Crystal record: Ta4NbVC3 (P3m1)

Ta4NbVC3 was derived from Ta4NbMoC3 (P3m1; itself made from Ta2C by substitution) by replacing Mo by V.

Method
The DFT code relaxed the cell in r2SCAN, with the DFT code's soft PAW datasets, plane waves to 500 eV, Gaussian smearing of 0.1 eV. A copy was also relaxed with PBEsol.

Computing times, on virtual CPUs of a shared Intel Xeon server
Method | k-points | One run
r2SCAN | 12×12×2 | 3 min on 1 CPU
PBEsol | 12×12×2 | 76 s on 1 CPU
r2SCAN+SOC | 12×12×2 | 3.5 min on 2 CPUs
HSE06 | 11×11×2 | 2.1 min on 6 CPUs
HISS | 11×11×2 | 2.8 min on 4 CPUs
One run is the wall time to compute the 9-atom cell from scratch, at fixed geometry with those k-points, plus any analysis of its bands, orbitals and charges, which differs between methods.

The formation energy's elemental references include diamond-cubic C. The resistivity is only the part that phonons cause in a perfect, ordered crystal, by the Boltzmann equation with harmonic phonons and no thermal expansion. In tests, half of 74 compounds measured 1.1 to 2 times r2SCAN's value, or 1.2 to 2.1 times PBEsol's, in part from their defects. A quarter measured more, carbides often several times as much, and a few about a third less than was computed. Spin-orbit coupling is left out, and can matter with Ta: in tests with Ta, W, Re, Ir and Pt, leaving it out put the resistivity 4 to 36% low. The mean over directions is the inverse of the mean conductivity, and is near a polycrystal's value.

Structure
{"space_group": "P3m1 (No. 156)", "abc_angstrom": [3.087, 3.087, 14.617], "angles": [90, 90, 120], "sites": [["C", "1a", 0, 0, 0.9986], ["C", "1a", 0, 0, 0.3378], ["C", "1a", 0, 0, 0.6585], ["Nb", "1b", 0.3333, 0.6667, 0.4248], ["V", "1c", 0.6667, 0.3333, 0.5856], ["Ta", "1b", 0.3333, 0.6667, 0.0848], ["Ta", "1c", 0.6667, 0.3333, 0.2524], ["Ta", "1b", 0.3333, 0.6667, 0.7452], ["Ta", "1c", 0.6667, 0.3333, 0.9124]]}

Properties
Property | Method and value
Formation energy (eV/atom) | r2SCAN gives −0.662, PBEsol gives −0.597
Volume per atom (Å³) | r2SCAN gives 13.40, PBEsol gives 13.19
Resistivity from phonons at 300 K (mean over directions), in μΩ cm | r2SCAN gives 23.5, PBEsol gives 26.1
Bulk modulus (GPa) | PBEsol gives 256

It has no band gap in r2SCAN, and the states at the Fermi level are mainly Ta d and V d. It has none in HSE06 or HISS either.

Stability
At 0 K, r2SCAN finds no imaginary vibration in a supercell of 450 atoms.